RbZn2BO3Br2 (R32)

RbZn2BO3Br2 was built from CsBe2BO3F2 (R32) by replacing Cs by Rb, then replacing Be by Zn, then replacing F by Br.

Method
We optimised the atoms and lattice with plane-wave r2SCAN in VASP, keeping the symmetry. We then ran the hybrid HSE06@PBE (GPAW) on the result.

Computing times, on virtual CPUs of a shared server
Method | k-points | One run
r2SCAN (VASP) | 6×6×6 | not given
r2SCAN (GPAW) | 6×6×6 | 31 min on 8 CPUs
SCAN (VASP) | 6×6×6 | not given
HSE06@PBE (GPAW) | 3×3×3 | 7 min on 4 CPUs
One run is the wall time to compute the 9-atom cell from scratch, at fixed geometry with those k-points, plus any analysis of its bands, orbitals and charges, which differs between methods.

The cell's proportions changed by 31% as it relaxed. The formation energy's elemental references include the Br2 molecule.

Structure
data_RbZn2BO3Br2
_symmetry_space_group_name_H-M 'R32'
_symmetry_Int_Tables_number 155
_cell_length_a 4.996
_cell_length_b 4.996
_cell_length_c 29.366
_cell_angle_alpha 90
_cell_angle_beta 90
_cell_angle_gamma 120
loop_
_atom_site_label
_atom_site_fract_x
_atom_site_fract_y
_atom_site_fract_z
Zn1 0 0 0.1902
B1 0 0 0.5
O1 0 0.7243 0.5
Br1 0 0 0.272
Rb1 0 0 0

Properties
Property | r2SCAN | HSE06@PBE
Band gap (eV) | 4.29 | 5.31
Formation energy (eV/atom) | −1.982 | n/a
Volume per atom (Å³) | 23.51 | n/a
Harmonic-mean electron mass (m_e) | 0.437 | n/a

In r2SCAN the gap is indirect; the valence edge is mainly O p and Zn d; the conduction edge is mainly Zn s and O s.

Experiment
The measured lattice constant a is 4.982 Å at 293 K (Yang et al., 2016), while r2SCAN gives 4.996 Å. The measured lattice constant c is 29.2 Å at 293 K (Yang et al., 2016), while r2SCAN gives 29.366 Å. The measured volume per atom is 23.25 Å³ at 293 K (Yang et al., 2016), while r2SCAN gives 23.51 Å³. The measured optical gap is 5.79 eV (quoted by Wu et al., 2018; an optical onset is not the band gap), while HSE06@PBE gives 5.31 eV.

Stability
At 0 K, local-orbital AM05 in the program SIESTA finds no imaginary vibration at the zone centre.